Relaxed structures: Ga4AlPAs4

In Ga4AlPAs4, every P atom was replaced by N or Sb. Each began in the structure of Ga4AlPAs4, and the atoms and the lattice relaxed within its symmetry.

Ga4AlPAs4 (R3m), relaxed in r2SCAN (our DFT code):
{"group": "R3m", "cell": {"a": 3.979, "c": 48.72}, "sites": [["Al", "3a", 0, 0, 0.1987], ["As", "3a", 0, 0, 0.3504], ["As", "3a", 0, 0, 0.5489], ["As", "3a", 0, 0, 0.751], ["As", "3a", 0, 0, 0.9497], ["Ga", "3a", 0, 0, 0], ["Ga", "3a", 0, 0, 0.4007], ["Ga", "3a", 0, 0, 0.5993], ["Ga", "3a", 0, 0, 0.8013], ["P", "3a", 0, 0, 0.15]]}

Ga4AlPAs4 (R3m), relaxed in LDA (CP2K):
{"group": "R3m", "cell": {"a": 3.947, "c": 48.321}, "sites": [["Al", "3a", 0, 0, 0.1986], ["As", "3a", 0, 0, 0.3504], ["As", "3a", 0, 0, 0.5489], ["As", "3a", 0, 0, 0.751], ["As", "3a", 0, 0, 0.9497], ["Ga", "3a", 0, 0, 0], ["Ga", "3a", 0, 0, 0.4007], ["Ga", "3a", 0, 0, 0.5993], ["Ga", "3a", 0, 0, 0.8014], ["P", "3a", 0, 0, 0.15]]}

Ga4AlNAs4 (R3m), unstable to distortion according to a learned potential, relaxed in r2SCAN (our DFT code):
{"group": "R3m", "cell": {"a": 3.873, "c": 47.004}, "sites": [["Al", "3a", 0, 0, 0.8086], ["As", "3a", 0, 0, 0.0519], ["As", "3a", 0, 0, 0.2444], ["As", "3a", 0, 0, 0.4558], ["As", "3a", 0, 0, 0.648], ["Ga", "3a", 0, 0, 0.0001], ["Ga", "3a", 0, 0, 0.1925], ["Ga", "3a", 0, 0, 0.4042], ["Ga", "3a", 0, 0, 0.5961], ["N", "3a", 0, 0, 0.8484]]}

Ga4AlNAs4 (R3m), unstable to distortion according to a learned potential, relaxed in PBEsol (our DFT code):
{"group": "R3m", "cell": {"a": 3.865, "c": 47.053}, "sites": [["Al", "3a", 0, 0, 0.8089], ["As", "3a", 0, 0, 0.0518], ["As", "3a", 0, 0, 0.2442], ["As", "3a", 0, 0, 0.4557], ["As", "3a", 0, 0, 0.6479], ["Ga", "3a", 0, 0, 0.0001], ["Ga", "3a", 0, 0, 0.1922], ["Ga", "3a", 0, 0, 0.4043], ["Ga", "3a", 0, 0, 0.596], ["N", "3a", 0, 0, 0.8488]]}

Ga4AlNAs4 (R3m), unstable to distortion according to a learned potential, relaxed in HSE06 (our DFT code):
{"group": "R3m", "cell": {"a": 3.879, "c": 47.085}, "sites": [["Al", "3a", 0, 0, 0.1913], ["As", "3a", 0, 0, 0.352], ["As", "3a", 0, 0, 0.5441], ["As", "3a", 0, 0, 0.7558], ["As", "3a", 0, 0, 0.948], ["Ga", "3a", 0, 0, 0.404], ["Ga", "3a", 0, 0, 0.5958], ["Ga", "3a", 0, 0, 0.8077], ["Ga", "3a", 0, 0, 0.9999], ["N", "3a", 0, 0, 0.1515]]}

Ga4AlNAs4 (R3m), unstable to distortion according to a learned potential, relaxed in LDA (CP2K):
{"group": "R3m", "cell": {"a": 3.838, "c": 46.723}, "sites": [["Al", "3a", 0, 0, 0.8089], ["As", "3a", 0, 0, 0.0519], ["As", "3a", 0, 0, 0.2442], ["As", "3a", 0, 0, 0.4558], ["As", "3a", 0, 0, 0.6479], ["Ga", "3a", 0, 0, 0.0001], ["Ga", "3a", 0, 0, 0.1922], ["Ga", "3a", 0, 0, 0.4043], ["Ga", "3a", 0, 0, 0.596], ["N", "3a", 0, 0, 0.8486]]}

Ga4AlSbAs4 (R3m), relaxed in r2SCAN (our DFT code):
{"group": "R3m", "cell": {"a": 4.076, "c": 50.006}, "sites": [["Al", "3a", 0, 0, 0.2034], ["As", "3a", 0, 0, 0.3492], ["As", "3a", 0, 0, 0.5524], ["As", "3a", 0, 0, 0.7475], ["As", "3a", 0, 0, 0.9509], ["Ga", "3a", 0, 0, 0.0001], ["Ga", "3a", 0, 0, 0.3984], ["Ga", "3a", 0, 0, 0.6017], ["Ga", "3a", 0, 0, 0.7964], ["Sb", "3a", 0, 0, 0.1501]]}

Ga4AlSbAs4 (R3m), relaxed in PBEsol (our DFT code):
{"group": "R3m", "cell": {"a": 4.069, "c": 49.932}, "sites": [["Al", "3a", 0, 0, 0.7966], ["As", "3a", 0, 0, 0.0491], ["As", "3a", 0, 0, 0.2525], ["As", "3a", 0, 0, 0.4476], ["As", "3a", 0, 0, 0.6508], ["Ga", "3a", 0, 0, 0.2037], ["Ga", "3a", 0, 0, 0.3982], ["Ga", "3a", 0, 0, 0.6016], ["Ga", "3a", 0, 0, 0.9999], ["Sb", "3a", 0, 0, 0.8499]]}

Ga4AlSbAs4 (R3m), relaxed in HSE06 (our DFT code):
{"group": "R3m", "cell": {"a": 4.083, "c": 50.103}, "sites": [["Al", "3a", 0, 0, 0.2033], ["As", "3a", 0, 0, 0.3492], ["As", "3a", 0, 0, 0.5523], ["As", "3a", 0, 0, 0.7476], ["As", "3a", 0, 0, 0.9508], ["Ga", "3a", 0, 0, 0], ["Ga", "3a", 0, 0, 0.3984], ["Ga", "3a", 0, 0, 0.6016], ["Ga", "3a", 0, 0, 0.7965], ["Sb", "3a", 0, 0, 0.1502]]}

Ga4AlSbAs4 (R3m), relaxed in LDA (CP2K):
{"group": "R3m", "cell": {"a": 4.041, "c": 49.553}, "sites": [["Al", "3a", 0, 0, 0.2033], ["As", "3a", 0, 0, 0.3492], ["As", "3a", 0, 0, 0.5523], ["As", "3a", 0, 0, 0.7475], ["As", "3a", 0, 0, 0.9509], ["Ga", "3a", 0, 0, 0.0001], ["Ga", "3a", 0, 0, 0.3984], ["Ga", "3a", 0, 0, 0.6017], ["Ga", "3a", 0, 0, 0.7965], ["Sb", "3a", 0, 0, 0.1501]]}
